Relaxed structures: Co21Ga2B6

In Co21Ga2B6, one B atom in 6 was replaced by C or P. All runs used one cell of 29 atoms, in which the atoms and the lattice relaxed.

Co21Ga2B6 (Fm-3m), spin-polarized, relaxed in r2SCAN+rVV10:
{"group": "Fm-3m", "cell": {"a": 10.366}, "sites": [["B", "24e", 0, 0, 0.2779], ["Co", "4a", 0, 0, 0], ["Co", "32f", 0.1183, 0.1183, 0.3817], ["Co", "48h", 0, 0.1702, 0.1702], ["Ga", "8c", 0.25, 0.25, 0.25]]}

C substituting for B in Co21Ga2B6 (Fm-3m), 1 in 6, spin-polarized, relaxed in r2SCAN:
{"group": "I4mm", "cell": {"a": 7.327, "c": 10.439}, "sites": [["B", "2a", 0, 0, 0.2754], ["B", "8c", 0.2233, 0.2233, 0.501], ["C", "2a", 0, 0, 0.7107], ["Co", "2a", 0, 0, 0.0089], ["Co", "8c", 0.1653, 0.1653, 0.8297], ["Co", "8c", 0.1714, 0.1714, 0.1722], ["Co", "8d", 0, 0.2326, 0.6178], ["Co", "8d", 0, 0.2371, 0.3818], ["Co", "8d", 0, 0.3403, 0.0004], ["Ga", "4b", 0, 0.5, 0.2466]]}

C substituting for B in Co21Ga2B6 (Fm-3m), 1 in 6, spin-polarized, relaxed in PBEsol:
{"group": "I4mm", "cell": {"a": 7.277, "c": 10.313}, "sites": [["B", "2a", 0, 0, 0.2778], ["B", "8c", 0.2242, 0.2242, 0.4992], ["C", "2a", 0, 0, 0.7182], ["Co", "2a", 0, 0, 0.0047], ["Co", "8c", 0.1644, 0.1644, 0.8311], ["Co", "8c", 0.1685, 0.1685, 0.1694], ["Co", "8d", 0, 0.2324, 0.6183], ["Co", "8d", 0, 0.2371, 0.382], ["Co", "8d", 0, 0.3366, 0.0008], ["Ga", "4b", 0, 0.5, 0.2479]]}

C substituting for B in Co21Ga2B6 (Fm-3m), 1 in 6, spin-polarized, relaxed in r2SCAN+rVV10:
{"group": "I4mm", "cell": {"a": 7.305, "c": 10.406}, "sites": [["B", "2a", 0, 0, 0.2759], ["B", "8c", 0.2233, 0.2233, 0.5007], ["C", "2a", 0, 0, 0.7116], ["Co", "2a", 0, 0, 0.0084], ["Co", "8c", 0.1653, 0.1653, 0.8298], ["Co", "8c", 0.1713, 0.1713, 0.1721], ["Co", "8d", 0, 0.2328, 0.6178], ["Co", "8d", 0, 0.2374, 0.3817], ["Co", "8d", 0, 0.3402, 0.0006], ["Ga", "4b", 0, 0.5, 0.2467]]}

P substituting for B in Co21Ga2B6 (Fm-3m), 1 in 6, spin-polarized, relaxed in r2SCAN:
{"group": "I4mm", "cell": {"a": 7.414, "c": 10.486}, "sites": [["B", "2a", 0, 0, 0.2775], ["B", "8c", 0.2221, 0.2221, 0.5013], ["Co", "2a", 0, 0, 0.9968], ["Co", "8c", 0.1683, 0.1683, 0.1697], ["Co", "8c", 0.1776, 0.1776, 0.8329], ["Co", "8d", 0, 0.2352, 0.3817], ["Co", "8d", 0, 0.2436, 0.6146], ["Co", "8d", 0, 0.3406, 0.9991], ["Ga", "4b", 0, 0.5, 0.2517], ["P", "2a", 0, 0, 0.7253]]}

P substituting for B in Co21Ga2B6 (Fm-3m), 1 in 6, spin-polarized, relaxed in PBEsol:
{"group": "I4mm", "cell": {"a": 7.358, "c": 10.395}, "sites": [["B", "2a", 0, 0, 0.7231], ["B", "8c", 0.2218, 0.2218, 0.4984], ["Co", "2a", 0, 0, 0.0051], ["Co", "8c", 0.1657, 0.1657, 0.8335], ["Co", "8c", 0.1765, 0.1765, 0.1645], ["Co", "8d", 0, 0.2345, 0.6187], ["Co", "8d", 0, 0.2445, 0.3851], ["Co", "8d", 0, 0.3355, 0.0007], ["Ga", "4b", 0, 0.5, 0.2473], ["P", "2a", 0, 0, 0.2739]]}

P substituting for B in Co21Ga2B6 (Fm-3m), 1 in 6, spin-polarized, relaxed in r2SCAN+rVV10:
{"group": "I4mm", "cell": {"a": 7.394, "c": 10.454}, "sites": [["B", "2a", 0, 0, 0.7226], ["B", "8c", 0.2221, 0.2221, 0.4987], ["Co", "2a", 0, 0, 0.0033], ["Co", "8c", 0.1683, 0.1683, 0.8305], ["Co", "8c", 0.1776, 0.1776, 0.1671], ["Co", "8d", 0, 0.2353, 0.6184], ["Co", "8d", 0, 0.2439, 0.3852], ["Co", "8d", 0, 0.3404, 0.001], ["Ga", "4b", 0, 0.5, 0.2481], ["P", "2a", 0, 0, 0.2748]]}
